Crystal record: ScTiHf2Pd12 (I4/mmm)

ScTiHf2Pd12 was modelled from ScHfPd6 (P4/mmm) by replacing 50% of the Sc by Ti in an ordered pattern.

r2SCAN: meta-GGA DFT (VASP), gave the structure
HSE06: hybrid DFT (VASP), at the r2SCAN geometry
PBEsol: plane-wave DFT (VASP), relaxed for itself
SevenNet-0: machine-learned potential, relaxed for itself

Computing times, on virtual CPUs of a shared Intel Xeon server
Method | k-points | One run
r2SCAN (VASP) | 6×6×6 | not given
r2SCAN (GPAW) | 6×6×6 | 17 min on 8 CPUs
PBEsol (VASP) | 6×6×6 | not given
SCAN (VASP) | 6×6×6 | not given
mBEEF (VASP) | 6×6×6 | not given
HSE06 (VASP) | 6×6×6 | not given
SevenNet-0 | n/a | under 1 s on 1 CPU
One run is the wall time to compute the 16-atom cell from scratch, at fixed geometry with those k-points, plus any analysis of its bands, orbitals and charges, which differs between methods. HSE06 (VASP) takes its exact exchange from every second k-point along each axis.

HSE06 tends to make a metal's bands too wide and its moments too large, so a GGA is often nearer to measurement. The density of states is a broadened average over interpolated bands, and can be 20% or more from the value at the Fermi level itself.

The crystal is tetragonal (I4/mmm). Its primitive cell in extended XYZ format, in Å:
16
Lattice="-3.9581 3.9581 0 -3.9581 -3.9581 0 3.9581 0 7.909" pbc="T T T"
Ti 0 0 0
Sc -3.958 0 0
Pd -1.979 -1.979 0
Pd -1.979 1.979 0
Pd -1.979 -1.979 3.954
Pd -1.979 1.979 3.954
Pd -3.958 -1.999 1.967
Pd -3.958 1.999 1.967
Pd 0 1.999 5.942
Pd 0 -1.999 5.942
Pd -5.957 0 1.967
Pd -1.959 0 1.967
Pd 1.999 0 5.942
Pd -1.999 0 5.942
Hf 0 0 3.958
Hf -3.958 0 3.951

Property | r2SCAN | HSE06 | PBEsol | SevenNet-0
Formation energy (eV/atom) | −0.856 | n/a | −0.859 | −0.814
Volume per atom (Å³) | 15.49 | n/a | 15.13 | 15.92
Bulk modulus (GPa) | n/a | n/a | n/a | 160
Density of states within 0.4 eV of E_F (states/eV per atom) | 0.15 | 0.09 | 0.18 | n/a

It has no band gap in r2SCAN. It has none in HSE06 either.

At 0 K, SevenNet-0 finds no imaginary vibration in a supercell of 64 atoms. Its r2SCAN energy of mixing from ScHfPd6 and TiHfPd6 in the P4/mmm structure is −12 meV/atom.